Crystal record: Hf2CoB2 (P4/mbm)

Hf2CoB2 was modelled from Mn2CoB2 (P4/mbm) by replacing Mn by Hf.

Our DFT code relaxed the cell in r2SCAN, with our DFT code's soft PAW datasets, plane waves to 500 eV, Gaussian smearing of 0.1 eV. A copy was also relaxed with the hybrid HSE06 (our DFT code), the machine-learned potential SevenNet-l3i5 and the hybrid HISS (our DFT code).

Computing times, on virtual CPUs of a shared Intel Xeon server
Method | k-points | One run
r2SCAN (our DFT code) | 5×5×9 | 68 s on 1 CPU
r2SCAN (VASP) | 5×5×9 | not given
r2SCAN (our DFT code, second run) | 5×5×9 | 2.4 min on 1 CPU
HSE06 (our DFT code) | 5×5×9 | 82 s on 6 CPUs
HISS (our DFT code) | 5×5×9 | 95 s on 6 CPUs
SevenNet-l3i5 | n/a | 1.1 s on 1 CPU
PBEsol+DMFT (w2dynamics) | 10×6×6 | not given
One run is the wall time to compute the 10-atom cell from scratch, at fixed geometry with those k-points, plus any analysis of its bands, orbitals and charges, which differs between methods. DMFT's k-points and times are for primitive cells, which can have fewer atoms, and one run covers its bands and all the iterations of its loop.

The properties listed below are for a state with no moment on Co. HSE06 tends to make a metal's bands too wide and its moments too large, so a GGA is often nearer to measurement. HISS tends to make a metal's bands too wide and its moments too large, so a GGA is often nearer to measurement. HISS is a doubly range-separated hybrid on PBE, with exact exchange only at middle range. The density of states is a broadened average over interpolated bands, and can be 20% or more from the value at the Fermi level itself.

Tetragonal, P4/mbm (No. 127), with a = 5.894 Å, c = 3.490 Å
B 4h (0.111, 0.389, 1/2)
Hf 4g (0.319, 0.181, 0)
Co 2b (0, 0, 1/2)

Property | Method and value
Formation energy (eV/atom) | r2SCAN gives −0.682, HSE06 gives −0.622, SevenNet-l3i5 gives −0.701
Volume per atom (Å³) | r2SCAN gives 12.12, HSE06 gives 12.14, SevenNet-l3i5 gives 12.32, HISS gives 12.08
Bulk modulus (GPa) | SevenNet-l3i5 gives 215
Density of states at E_F (states/eV per atom) | r2SCAN gives 0.43, HSE06 gives 0.30, HISS gives 0.27

It has no band gap in r2SCAN, and the states at the Fermi level are mainly Hf d and Co d. It has none in HSE06 or HISS either. Dynamical mean-field theory (PBEsol+DMFT in w2dynamics; U = 7.3 eV and J = 0.88 eV on Co d) describes the paramagnet at 600 K. Such results depend on U and J. The paramagnet is a Fermi liquid. It has a mass enhancement of 1.3 and no large unscreened d moment.

At 0 K, SevenNet-l3i5 finds no imaginary vibration in a supercell of 20 atoms.